Orthorhombic Hf2ZrTiN4 from first principles

The starting structure is that of HfN (Fm-3m), with 1/4 of the Hf replaced by Zr and 1/4 of the Hf replaced by Ti in one ordered arrangement.

Structure relaxed by PBEsol in the program VASP. Relaxed separately: the machine-learned potential MACE-MPA-0.

Computing times, on virtual CPUs of a shared server
Method | k-points | One run
PBEsol (VASP) | 12×9×6 | 3.1 min on 2 CPUs
revTPSS (VASP) | 12×9×6 | 10 min on 2 CPUs
MACE-MPA-0 | n/a | under 1 s on 1 CPU
One run is the wall time to compute the 8-atom cell from scratch, at fixed geometry with those k-points, plus any analysis of its bands, orbitals and charges, which differs between methods.

The density of states is a broadened average over interpolated bands, and can be 20% or more from the value at the Fermi level itself.

{"space_group": "Pmmm (No. 47)", "abc_angstrom": [3.142, 4.455, 6.284], "angles": [90, 90, 90], "sites": [["N", "1e", 0, 0.5, 0], ["N", "2s", 0.5, 0, 0.2384], ["N", "1g", 0, 0.5, 0.5], ["Ti", "1a", 0, 0, 0], ["Zr", "1c", 0, 0, 0.5], ["Hf", "2t", 0.5, 0.5, 0.245]]}

At 0 K, MACE-MPA-0 finds no imaginary vibration in a supercell of 32 atoms.

Method | Formation energy (eV/atom) | Bulk modulus (GPa) | Density of states within 0.4 eV of E_F (states/eV per atom)
PBEsol | −1.951 | n/a | 0.35
MACE-MPA-0 | −1.775 | 271 | n/a